Crystal record: Li6SbAs (R-3m)

This crystal was modelled from Li6SbBi (R-3m; itself made from Li3Bi by substitution) by replacing Bi by As.

PBEsol: plane-wave DFT (GPAW), gave the structure
G0W0@PBE: many-body GW (VASP), at the PBEsol geometry
MACE-MPA-0: machine-learned potential, relaxed for itself
r2SCAN+D3(BJ): meta-GGA DFT (VASP), relaxed for itself

Computing times, on virtual CPUs of a shared server
Method | k-points | One run
PBEsol (GPAW) | 6×6×6 | 67 s on 2 CPUs
r2SCAN+D3(BJ) (VASP) | 6×6×6 | not given
HSE06 (PySCF) | 3×3×3 | not given
G0W0@PBE (VASP) | 3×3×3 | not given
MACE-MPA-0 | n/a | under 1 s on 1 CPU
One run is the wall time to compute the 8-atom cell from scratch, at fixed geometry with those k-points, plus any analysis of its bands, orbitals and charges, which differs between methods.

The G0W0@PBE k-mesh misses a band edge, which was reached by a step of 0.59 eV along the PBEsol bands.

Band gap (eV): PBEsol gives 0.83, G0W0@PBE gives 1.53, r2SCAN+D3(BJ) gives 1.33
Formation energy (eV/atom): PBEsol gives −0.660, MACE-MPA-0 gives −0.653, r2SCAN+D3(BJ) gives −0.810
Volume per atom (Å³): PBEsol gives 15.81, MACE-MPA-0 gives 16.06, r2SCAN+D3(BJ) gives 15.20
Bulk modulus (GPa): PBEsol gives 37, MACE-MPA-0 gives 38
Harmonic-mean electron mass (m_e): PBEsol gives 0.385, r2SCAN+D3(BJ) gives 0.393
Harmonic-mean hole mass (m_e): PBEsol gives 0.28, r2SCAN+D3(BJ) gives 0.31
Shear modulus (GPa): PBEsol gives 29, MACE-MPA-0 gives 27
Highest TO phonon at Γ (cm⁻¹): PBEsol gives 446, MACE-MPA-0 gives 397

In PBEsol the gap is indirect; the valence edge is mainly Sb p and As p; the conduction edge is mainly Li s and Li p.

At 0 K, PBEsol finds no imaginary vibration at the zone centre.

The crystal is trigonal, R-3m (No. 166, hexagonal axes), with a = 4.474 Å, c = 21.889 Å. Its sites are Li 6c (0, 0, 0.1295), 6c (0, 0, 0.2533), 6c (0, 0, 0.3804); Sb 3a (0, 0, 0); As 3b (0, 0, 1/2).